Relaxed structures: Mg3Pt2PdGa3

One point defect at a time was put into Mg3Pt2PdGa3: Ga vacancy; Pt vacancy; Ga-on-Pt antisite. The perfect cell has 27 atoms. Its lattice was held, and the atoms relaxed.

Mg3Pt2PdGa3 (P31m), relaxed in r2SCAN:
{"group": "P31m", "cell": {"a": 6.947, "c": 3.601}, "sites": [["Ga", "3c", 0, 0.731, 0.5001], ["Mg", "3c", 0, 0.3991, 0.9999], ["Pd", "1a", 0, 0, 0.0001], ["Pt", "2b", "1/3", "2/3", 0.4999]]}

Mg3Pt2PdGa3 (P31m), relaxed in PBEsol:
{"group": "P31m", "cell": {"a": 6.952, "c": 3.558}, "sites": [["Ga", "3c", 0, 0.7305, 0.5001], ["Mg", "3c", 0, 0.3978, 0.9999], ["Pd", "1a", 0, 0, 0.0001], ["Pt", "2b", "1/3", "2/3", 0.4999]]}

Mg3Pt2PdGa3 (P31m), relaxed in r2SCAN+D3(BJ)-ATM:
{"group": "P31m", "cell": {"a": 6.924, "c": 3.584}, "sites": [["Ga", "3c", 0, 0.7312, 0.5002], ["Mg", "3c", 0, 0.3991, 0.9999], ["Pd", "1a", 0, 0, 0.0001], ["Pt", "2b", "1/3", "2/3", 0.4999]]}

A neutral Ga vacancy in Mg3Pt2PdGa3 (P31m), 27-atom cell, relaxed in r2SCAN:
26
Lattice="-3.4734 6.0161 3.6007 -3.4734 -6.0161 3.6007 6.9468 0 3.6007" pbc="T T T"
Ga 0.852 -1.601 1.936
Ga 0.852 1.601 1.936
Mg 2.922 0 3.46
Mg -1.551 -2.408 3.62
Mg -1.551 2.408 3.62
Pd -0.11 0 3.712
Pt 3.577 -2.095 5.154
Pt 3.577 2.095 5.154
Ga 1.07 -1.622 5.287
Ga 5.141 0 5.306
Ga 1.07 1.622 5.287
Pt -3.531 -2.013 5.499
Ga -1.97 0 5.493
Pt -3.531 2.013 5.499
Pt -0.183 -3.787 5.563
Pt -0.183 3.787 5.563
Pd 0.135 0 6.992
Mg 2.217 -3.581 7.082
Mg 2.929 0 7.088
Mg 2.217 3.581 7.082
Pd -6.829 0 7.229
Mg -1.538 -2.143 7.38
Mg -1.538 2.143 7.38
Mg -4.076 0 7.485
Ga 0.948 -1.477 8.91
Ga 0.948 1.477 8.91

A neutral Ga vacancy in Mg3Pt2PdGa3 (P31m), 27-atom cell, relaxed in PBEsol:
26
Lattice="-3.4762 6.021 3.5585 -3.4762 -6.021 3.5585 6.9524 0 3.5585" pbc="T T T"
Ga 0.859 -1.615 1.896
Ga 0.859 1.615 1.896
Mg 2.9 0 3.416
Mg -1.538 -2.4 3.567
Pd -0.102 0 3.638
Mg -1.538 2.4 3.567
Pt 3.564 -2.082 5.086
Pt 3.564 2.082 5.086
Ga 1.053 -1.614 5.231
Ga 5.134 0 5.236
Ga 1.053 1.614 5.231
Pt -3.52 -2.001 5.436
Ga -1.942 0 5.408
Pt -3.52 2.001 5.436
Pt -0.182 -3.784 5.516
Pt -0.182 3.784 5.516
Pd 0.126 0 6.944
Mg 2.223 -3.587 7.005
Mg 2.913 0 7.01
Mg 2.223 3.587 7.005
Pd -6.841 0 7.134
Mg -1.539 -2.134 7.309
Mg -1.539 2.134 7.309
Mg -4.079 0 7.388
Ga 0.958 -1.504 8.817
Ga 0.958 1.504 8.817

A neutral Ga vacancy in Mg3Pt2PdGa3 (P31m), 27-atom cell, relaxed in r2SCAN+D3(BJ)-ATM:
26
Lattice="-3.462 5.9964 3.5845 -3.462 -5.9964 3.5845 6.9241 0 3.5845" pbc="T T T"
Ga 0.845 -1.584 1.938
Ga 0.845 1.584 1.938
Mg 2.92 0 3.451
Mg -1.552 -2.403 3.612
Mg -1.552 2.403 3.612
Pd -0.118 0 3.717
Pt 3.577 -2.094 5.123
Pt 3.577 2.094 5.123
Ga 1.079 -1.627 5.257
Ga 5.13 0 5.293
Ga 1.079 1.627 5.257
Pt -0.182 -3.779 5.544
Pt -3.527 -2.017 5.478
Ga -1.983 0 5.47
Pt -3.527 2.017 5.478
Pt -0.182 3.779 5.544
Pd 0.133 0 6.938
Mg 2.22 -3.574 7.043
Mg 2.22 3.574 7.043
Mg 2.92 0 7.052
Pd -6.812 0 7.188
Mg -1.534 -2.124 7.349
Mg -1.534 2.124 7.349
Mg -4.07 0 7.452
Ga 0.942 -1.463 8.856
Ga 0.942 1.463 8.856

A neutral Pt vacancy in Mg3Pt2PdGa3 (P31m), 27-atom cell, relaxed in r2SCAN:
{"group": "R3", "cell": {"a": 12.032, "c": 10.802}, "sites": [["Ga", "9b", 0.0801, 0.5728, 0.1664], ["Ga", "9b", 0.0872, 0.575, 0.8344], ["Ga", "9b", 0.0886, 0.5749, 0.4995], ["Mg", "9b", 0.1952, 0.0637, 0.6636], ["Mg", "9b", 0.1985, 0.0651, 0.3338], ["Mg", "9b", 0.1992, 0.0658, 0.002], ["Pd", "9b", 0.0002, 0.6673, 0.0001], ["Pt", "3a", 0, 0, 0.1683], ["Pt", "3a", 0, 0, 0.8326], ["Pt", "9b", 0.0005, 0.3319, 0.5]]}

A neutral Pt vacancy in Mg3Pt2PdGa3 (P31m), 27-atom cell, relaxed in PBEsol:
{"group": "R3", "cell": {"a": 12.042, "c": 10.675}, "sites": [["Ga", "9b", 0.0819, 0.5732, 0.833], ["Ga", "9b", 0.0876, 0.5751, 0.5], ["Ga", "9b", 0.0888, 0.5748, 0.1671], ["Mg", "9b", 0.1948, 0.0646, 0.3309], ["Mg", "9b", 0.1974, 0.0657, 0.0004], ["Mg", "9b", 0.1994, 0.4651, 0.335], ["Pd", "9b", 0.0001, 0.6665, 0.6667], ["Pt", "3a", 0, 0, 0.5025], ["Pt", "3a", 0, 0, 0.8316], ["Pt", "9b", 0.0002, 0.3316, 0.1667]]}

A neutral Pt vacancy in Mg3Pt2PdGa3 (P31m), 27-atom cell, relaxed in r2SCAN+D3(BJ)-ATM:
{"group": "R3", "cell": {"a": 11.993, "c": 10.753}, "sites": [["Ga", "9b", 0.0818, 0.5734, 0.1663], ["Ga", "9b", 0.0871, 0.5749, 0.834], ["Ga", "9b", 0.0886, 0.5749, 0.4999], ["Mg", "9b", 0.1947, 0.0637, 0.6637], ["Mg", "9b", 0.1975, 0.065, 0.3339], ["Mg", "9b", 0.1996, 0.4665, 0.6684], ["Pd", "9b", 0.0001, 0.6669, 0.0001], ["Pt", "3a", 0, 0, 0.1669], ["Pt", "3a", 0, 0, 0.8339], ["Pt", "9b", 0.0005, 0.3319, 0.5]]}

A neutral Ga-on-Pt antisite in Mg3Pt2PdGa3 (P31m), 27-atom cell, relaxed in r2SCAN:
{"group": "R3", "cell": {"a": 12.032, "c": 10.802}, "sites": [["Ga", "3a", 0, 0, 0.5255], ["Ga", "9b", 0.088, 0.577, 0.1724], ["Ga", "9b", 0.0888, 0.5762, 0.493], ["Ga", "9b", 0.089, 0.8464, 0.1665], ["Mg", "9b", 0.1903, 0.4484, 0.3365], ["Mg", "9b", 0.1933, 0.0641, 0.9951], ["Mg", "9b", 0.1979, 0.4646, 0.0012], ["Pd", "9b", 0.0002, 0.6621, 0.6664], ["Pt", "3a", 0, 0, 0.1705], ["Pt", "3a", 0, 0, 0.8111], ["Pt", "9b", 0.0025, 0.3354, 0.8332]]}

A neutral Ga-on-Pt antisite in Mg3Pt2PdGa3 (P31m), 27-atom cell, relaxed in PBEsol:
{"group": "R3", "cell": {"a": 12.042, "c": 10.675}, "sites": [["Ga", "3a", 0, 0, 0.1942], ["Ga", "9b", 0.0879, 0.577, 0.8397], ["Ga", "9b", 0.0887, 0.5756, 0.1589], ["Ga", "9b", 0.0888, 0.8467, 0.8333], ["Mg", "9b", 0.1909, 0.4476, 0.0032], ["Mg", "9b", 0.1934, 0.0645, 0.6614], ["Mg", "9b", 0.1986, 0.4649, 0.6682], ["Pd", "9b", 0.0002, 0.6614, 0.333], ["Pt", "3a", 0, 0, 0.4766], ["Pt", "3a", 0, 0, 0.8367], ["Pt", "9b", 0.0025, 0.3358, 0.4999]]}

A neutral Ga-on-Pt antisite in Mg3Pt2PdGa3 (P31m), 27-atom cell, relaxed in r2SCAN+D3(BJ)-ATM:
{"group": "R3", "cell": {"a": 11.993, "c": 10.753}, "sites": [["Ga", "3a", 0, 0, 0.5255], ["Ga", "9b", 0.0883, 0.5771, 0.1724], ["Ga", "9b", 0.0887, 0.5763, 0.4931], ["Ga", "9b", 0.0889, 0.8464, 0.1664], ["Mg", "9b", 0.1905, 0.4485, 0.3364], ["Mg", "9b", 0.1933, 0.0641, 0.995], ["Mg", "9b", 0.1981, 0.465, 0.0015], ["Pd", "9b", 0.0001, 0.662, 0.6664], ["Pt", "3a", 0, 0, 0.1704], ["Pt", "3a", 0, 0, 0.811], ["Pt", "9b", 0.0026, 0.3355, 0.8332]]}
